Relaxed structures: Hf2VTe6

In Hf2VTe6, every V atom was replaced by Nb, Sn or Ta. Each began in the structure of Hf2VTe6, and the atoms and the lattice relaxed within its symmetry.

Hf2VTe6 (C2/m), spin-polarized, relaxed in r2SCAN+D3(BJ) (our DFT code):
{"group": "C2/m", "cell": {"a": 17.784, "b": 3.861, "c": 8.258, "beta": 108.55}, "sites": [["Hf", "4i", 0.1631, 0.5, 0.3254], ["Te", "4i", 0.0039, 0.5, 0.7617], ["Te", "4i", 0.1649, 0, 0.5844], ["Te", "4i", 0.165, 0, 0.0744], ["V", "2a", 0, 0, 0]]}

Hf2VTe6 (C2/m), spin-polarized, relaxed in rVV10 (our DFT code):
{"group": "C2/m", "cell": {"a": 17.829, "b": 3.902, "c": 8.305, "beta": 107.86}, "sites": [["Hf", "4i", 0.163, 0.5, 0.3257], ["Te", "4i", 0.0054, 0.5, 0.7615], ["Te", "4i", 0.1637, 0, 0.5864], ["Te", "4i", 0.1652, 0, 0.0718], ["V", "2a", 0, 0, 0]]}

Hf2VTe6 (C2/m), spin-polarized, relaxed in BEEF-vdW (VASP):
{"group": "C2/m", "cell": {"a": 18.318, "b": 3.874, "c": 8.579, "beta": 110.8}, "sites": [["Hf", "4i", 0.1633, 0.5, 0.3255], ["Te", "4i", 0.0025, 0.5, 0.7671], ["Te", "4i", 0.1629, 0, 0.0782], ["Te", "4i", 0.1661, 0, 0.5791], ["V", "2a", 0, 0, 0]]}

Hf2VTe6 (C2/m), spin-polarized, relaxed in r2SCAN+D3(BJ)-ATM (our DFT code):
{"group": "C2/m", "cell": {"a": 17.879, "b": 3.866, "c": 8.311, "beta": 108.86}, "sites": [["Hf", "4i", 0.1632, 0.5, 0.3255], ["Te", "4i", 0.0034, 0.5, 0.7628], ["Te", "4i", 0.1646, 0, 0.0756], ["Te", "4i", 0.1653, 0, 0.5832], ["V", "2a", 0, 0, 0]]}

Hf2VTe6 (C2/m), spin-polarized, relaxed in HSE06+D3(BJ) (our DFT code):
{"group": "C2/m", "cell": {"a": 17.182, "b": 3.804, "c": 7.97, "beta": 107.69}, "sites": [["Hf", "4i", 0.1628, 0.5, 0.3261], ["Te", "4i", 0.0073, 0.5, 0.7559], ["Te", "4i", 0.1618, 0, 0.5914], ["Te", "4i", 0.1682, 0, 0.0686], ["V", "2a", 0, 0, 0]]}

Hf2VTe6 (C2/m), spin-polarized, relaxed in optB88-vdW (SIESTA):
{"group": "C2/m", "cell": {"a": 17.78, "b": 3.923, "c": 8.304, "beta": 108.1}, "sites": [["Hf", "4i", 0.1624, 0.5, 0.3264], ["Te", "4i", 0.0054, 0.5, 0.7625], ["Te", "4i", 0.1644, 0, 0.5849], ["Te", "4i", 0.1656, 0, 0.0758], ["V", "2a", 0, 0, 0]]}

Hf2SnTe6 (C2/m), relaxed in rVV10 (our DFT code):
{"group": "C2/m", "cell": {"a": 18.492, "b": 4.022, "c": 8.17, "beta": 102.22}, "sites": [["Hf", "4i", 0.1709, 0.5, 0.3422], ["Sn", "2a", 0, 0, 0], ["Te", "4i", 0.0097, 0.5, 0.2849], ["Te", "4i", 0.1672, 0, 0.6022], ["Te", "4i", 0.173, 0, 0.0894]]}

Hf2SnTe6 (C2/m), relaxed in BEEF-vdW (VASP):
{"group": "C2/m", "cell": {"a": 19.053, "b": 4.002, "c": 8.566, "beta": 106.94}, "sites": [["Hf", "4i", 0.1725, 0.5, 0.3392], ["Sn", "2a", 0, 0, 0], ["Te", "4i", 0.0129, 0.5, 0.2691], ["Te", "4i", 0.1688, 0, 0.5868], ["Te", "4i", 0.1705, 0, 0.0961]]}

Hf2SnTe6 (C2/m), relaxed in HSE06+D3(BJ) (our DFT code):
{"group": "C2/m", "cell": {"a": 17.722, "b": 3.885, "c": 7.969, "beta": 103.27}, "sites": [["Hf", "4i", 0.171, 0.5, 0.3422], ["Sn", "2a", 0, 0, 0], ["Te", "4i", 0.0042, 0.5, 0.2719], ["Te", "4i", 0.1637, 0, 0.603], ["Te", "4i", 0.1716, 0, 0.0819]]}

Hf2TaTe6 (C2/m), relaxed in rVV10 (our DFT code):
{"group": "C2/m", "cell": {"a": 17.958, "b": 3.901, "c": 8.332, "beta": 108.29}, "sites": [["Hf", "4i", 0.1652, 0.5, 0.33], ["Ta", "2a", 0, 0, 0], ["Te", "4i", 0.004, 0.5, 0.7525], ["Te", "4i", 0.1642, 0, 0.5882], ["Te", "4i", 0.1663, 0, 0.0733]]}

Hf2TaTe6 (C2/m), relaxed in BEEF-vdW (VASP):
{"group": "C2/m", "cell": {"a": 18.316, "b": 3.879, "c": 8.55, "beta": 110.62}, "sites": [["Hf", "4i", 0.1652, 0.5, 0.33], ["Ta", "2a", 0, 0, 0], ["Te", "4i", 0.002, 0.5, 0.7587], ["Te", "4i", 0.1643, 0, 0.0796], ["Te", "4i", 0.1662, 0, 0.5823]]}

Hf2TaTe6 (C2/m), relaxed in r2SCAN+D3(BJ)-ATM (our DFT code):
{"group": "C2/m", "cell": {"a": 17.925, "b": 3.867, "c": 8.338, "beta": 108.96}, "sites": [["Hf", "4i", 0.1654, 0.5, 0.3304], ["Ta", "2a", 0, 0, 0], ["Te", "4i", 0.0029, 0.5, 0.7564], ["Te", "4i", 0.165, 0, 0.0768], ["Te", "4i", 0.1653, 0, 0.5849]]}

Hf2TaTe6 (C2/m), relaxed in HSE06+D3(BJ) (our DFT code):
{"group": "C2/m", "cell": {"a": 17.231, "b": 3.754, "c": 7.986, "beta": 107.97}, "sites": [["Hf", "4i", 0.1654, 0.5, 0.3299], ["Ta", "2a", 0, 0, 0], ["Te", "4i", 0.0062, 0.5, 0.7466], ["Te", "4i", 0.1616, 0, 0.5944], ["Te", "4i", 0.1685, 0, 0.0668]]}

Hf2TaTe6 (C2/m), relaxed in optB88-vdW (SIESTA):
{"group": "C2/m", "cell": {"a": 17.934, "b": 3.896, "c": 8.347, "beta": 108.34}, "sites": [["Hf", "4i", 0.1651, 0.5, 0.3302], ["Ta", "2a", 0, 0, 0], ["Te", "4i", 0.0036, 0.5, 0.7533], ["Te", "4i", 0.1647, 0, 0.5863], ["Te", "4i", 0.1662, 0, 0.0757]]}

Hf2SnTe6 (C2/m), held on the lattice of Hf2VTe6, relaxed in r2SCAN+D3(BJ) (our DFT code):
{"group": "C2/m", "cell": {"a": 17.784, "b": 3.861, "c": 8.257, "beta": 108.55}, "sites": [["Hf", "4i", 0.1705, 0.5, 0.3406], ["Sn", "2a", 0, 0, 0], ["Te", "4i", 0.0028, 0.5, 0.2657], ["Te", "4i", 0.1624, 0, 0.5909], ["Te", "4i", 0.1741, 0, 0.0904]]}

Hf2SnTe6 (C2/m), held on the lattice of Hf2VTe6, relaxed in rVV10 (our DFT code):
{"group": "C2/m", "cell": {"a": 17.828, "b": 3.902, "c": 8.305, "beta": 107.86}, "sites": [["Hf", "4i", 0.1702, 0.5, 0.342], ["Sn", "2a", 0, 0, 0], ["Te", "4i", 0.0023, 0.5, 0.2746], ["Te", "4i", 0.1612, 0, 0.5949], ["Te", "4i", 0.1774, 0, 0.0928]]}

Hf2SnTe6 (C2/m), held on the lattice of Hf2VTe6, relaxed in BEEF-vdW (VASP):
{"group": "C2/m", "cell": {"a": 18.317, "b": 3.874, "c": 8.581, "beta": 110.81}, "sites": [["Hf", "4i", 0.1708, 0.5, 0.3418], ["Sn", "2a", 0, 0, 0], ["Te", "4i", 0.0054, 0.5, 0.2665], ["Te", "4i", 0.1635, 0, 0.5862], ["Te", "4i", 0.1745, 0, 0.0986]]}

Hf2SnTe6 (C2/m), held on the lattice of Hf2VTe6, relaxed in HSE06+D3(BJ) (our DFT code):
{"group": "C2/m", "cell": {"a": 17.187, "b": 3.804, "c": 7.968, "beta": 107.7}, "sites": [["Hf", "4i", 0.1703, 0.5, 0.3414], ["Sn", "2a", 0, 0, 0], ["Te", "4i", 0.0009, 0.5, 0.7292], ["Te", "4i", 0.1592, 0, 0.5983], ["Te", "4i", 0.1766, 0, 0.0838]]}
